Relaxed structures: TiTa3Al2C2

One point defect at a time was put into TiTa3Al2C2: Ti vacancy; Al-on-Ta antisite (site 1 of 3); Ta vacancy (site 2 of 3). The perfect cell has 32 atoms. Its lattice was held, and the atoms relaxed.

TiTa3Al2C2 (P3m1), relaxed in r2SCAN (VASP):
{"group": "P3m1", "cell": {"a": 3.068, "c": 13.904}, "sites": [["Al", "1a", 0, 0, 0.251], ["Al", "1b", "1/3", "2/3", 0.7475], ["C", "1c", "2/3", "1/3", 0.5038], ["C", "1c", "2/3", "1/3", 0.9996], ["Ta", "1a", 0, 0, 0.909], ["Ta", "1b", "1/3", "2/3", 0.0905], ["Ta", "1b", "1/3", "2/3", 0.412], ["Ti", "1a", 0, 0, 0.5867]]}

A neutral Ti vacancy in TiTa3Al2C2 (P3m1), 32-atom cell, relaxed in r2SCAN (VASP):
{"group": "P3m1", "cell": {"a": 6.135, "c": 13.904}, "sites": [["Al", "1b", "1/3", "2/3", 0.7478], ["Al", "1c", "2/3", "1/3", 0.2534], ["Al", "3d", 0.1709, 0.3418, 0.2541], ["Al", "3d", 0.3277, 0.1639, 0.7476], ["C", "1a", 0, 0, 0.0001], ["C", "1a", 0, 0, 0.4948], ["C", "3d", 0.5003, 0.0007, 0.0003], ["C", "3d", 0.5052, 0.0103, 0.4997], ["Ta", "1b", "1/3", "2/3", 0.0905], ["Ta", "1c", "2/3", "1/3", 0.5905], ["Ta", "1c", "2/3", "1/3", 0.9079], ["Ta", "3d", 0.1669, 0.3337, 0.9092], ["Ta", "3d", 0.1697, 0.3393, 0.5833], ["Ta", "3d", 0.3327, 0.1664, 0.091], ["Ti", "3d", 0.3349, 0.1675, 0.4153]]}

A neutral Ti vacancy in TiTa3Al2C2 (P3m1), 32-atom cell, relaxed in PBEsol (VASP):
{"group": "P3m1", "cell": {"a": 6.113, "c": 13.84}, "sites": [["Al", "1b", "1/3", "2/3", 0.7477], ["Al", "1c", "2/3", "1/3", 0.254], ["Al", "3d", 0.1708, 0.3416, 0.2549], ["Al", "3d", 0.3287, 0.1643, 0.7474], ["C", "1a", 0, 0, 0.0002], ["C", "1a", 0, 0, 0.4946], ["C", "3d", 0.5003, 0.0006, 0.0005], ["C", "3d", 0.5043, 0.0085, 0.4985], ["Ta", "1b", "1/3", "2/3", 0.0903], ["Ta", "1c", "2/3", "1/3", 0.5896], ["Ta", "1c", "2/3", "1/3", 0.9086], ["Ta", "3d", 0.1668, 0.3337, 0.9096], ["Ta", "3d", 0.1693, 0.3386, 0.5829], ["Ta", "3d", 0.3327, 0.1663, 0.0909], ["Ti", "3d", 0.3354, 0.1677, 0.4158]]}

A neutral Al-on-Ta antisite (site 1 of 3) in TiTa3Al2C2 (P3m1), 32-atom cell, relaxed in r2SCAN (VASP):
{"group": "P3m1", "cell": {"a": 6.135, "c": 13.904}, "sites": [["Al", "1a", 0, 0, 0.7473], ["Al", "1b", "1/3", "2/3", 0.2531], ["Al", "1b", "1/3", "2/3", 0.5786], ["Al", "3d", 0.0096, 0.5048, 0.7488], ["Al", "3d", 0.3343, 0.1671, 0.2532], ["C", "1c", "2/3", "1/3", 0.0005], ["C", "1c", "2/3", "1/3", 0.4973], ["C", "3d", 0.1657, 0.3314, 0.4973], ["C", "3d", 0.1663, 0.3327, 0.0005], ["Ta", "1a", 0, 0, 0.0919], ["Ta", "1b", "1/3", "2/3", 0.9094], ["Ta", "3d", 0.0001, 0.5001, 0.0911], ["Ta", "3d", 0.3315, 0.1657, 0.587], ["Ta", "3d", 0.3335, 0.1668, 0.9096], ["Ti", "1a", 0, 0, 0.4131], ["Ti", "3d", 0.0009, 0.5004, 0.4155]]}

A neutral Al-on-Ta antisite (site 1 of 3) in TiTa3Al2C2 (P3m1), 32-atom cell, relaxed in PBEsol (VASP):
{"group": "P3m1", "cell": {"a": 6.113, "c": 13.84}, "sites": [["Al", "1a", 0, 0, 0.2534], ["Al", "1a", 0, 0, 0.5784], ["Al", "1c", "2/3", "1/3", 0.7474], ["Al", "3d", 0.0007, 0.5004, 0.2535], ["Al", "3d", 0.1627, 0.3255, 0.749], ["C", "1b", "1/3", "2/3", 0.0007], ["C", "1b", "1/3", "2/3", 0.4967], ["C", "3d", 0.3338, 0.1669, 0.0007], ["C", "3d", 0.3352, 0.1676, 0.4968], ["Ta", "1a", 0, 0, 0.9099], ["Ta", "1c", "2/3", "1/3", 0.0916], ["Ta", "3d", 0.0001, 0.5001, 0.9101], ["Ta", "3d", 0.1666, 0.3331, 0.091], ["Ta", "3d", 0.5007, 0.0015, 0.5861], ["Ti", "1c", "2/3", "1/3", 0.4135], ["Ti", "3d", 0.1663, 0.3327, 0.4156]]}

A neutral Ta vacancy (site 2 of 3) in TiTa3Al2C2 (P3m1), 32-atom cell, relaxed in r2SCAN (VASP):
{"group": "P3m1", "cell": {"a": 6.135, "c": 13.904}, "sites": [["Al", "1a", 0, 0, 0.2516], ["Al", "1c", "2/3", "1/3", 0.7513], ["Al", "3d", 0.0047, 0.5023, 0.2512], ["Al", "3d", 0.1596, 0.3192, 0.7519], ["C", "1b", "1/3", "2/3", 0.4964], ["C", "1b", "1/3", "2/3", 0.9985], ["C", "3d", 0.3341, 0.1671, 0.4965], ["C", "3d", 0.3374, 0.1687, 0.9982], ["Ta", "1a", 0, 0, 0.5882], ["Ta", "1c", "2/3", "1/3", 0.0949], ["Ta", "3d", 0.0007, 0.5004, 0.5878], ["Ta", "3d", 0.164, 0.328, 0.0865], ["Ta", "3d", 0.5024, 0.0049, 0.9126], ["Ti", "1c", "2/3", "1/3", 0.4127], ["Ti", "3d", 0.1668, 0.3336, 0.414]]}

A neutral Ta vacancy (site 2 of 3) in TiTa3Al2C2 (P3m1), 32-atom cell, relaxed in PBEsol (VASP):
{"group": "P3m1", "cell": {"a": 6.113, "c": 13.84}, "sites": [["Al", "1a", 0, 0, 0.2521], ["Al", "1c", "2/3", "1/3", 0.7512], ["Al", "3d", 0.0036, 0.5018, 0.2517], ["Al", "3d", 0.1599, 0.3197, 0.7521], ["C", "1b", "1/3", "2/3", 0.496], ["C", "1b", "1/3", "2/3", 0.999], ["C", "3d", 0.334, 0.167, 0.4963], ["C", "3d", 0.335, 0.1675, 0.9977], ["Ta", "1a", 0, 0, 0.5875], ["Ta", "1c", "2/3", "1/3", 0.0941], ["Ta", "3d", 0.0007, 0.5004, 0.5873], ["Ta", "3d", 0.1642, 0.3283, 0.0867], ["Ta", "3d", 0.5023, 0.0046, 0.913], ["Ti", "1c", "2/3", "1/3", 0.4132], ["Ti", "3d", 0.1668, 0.3337, 0.4143]]}
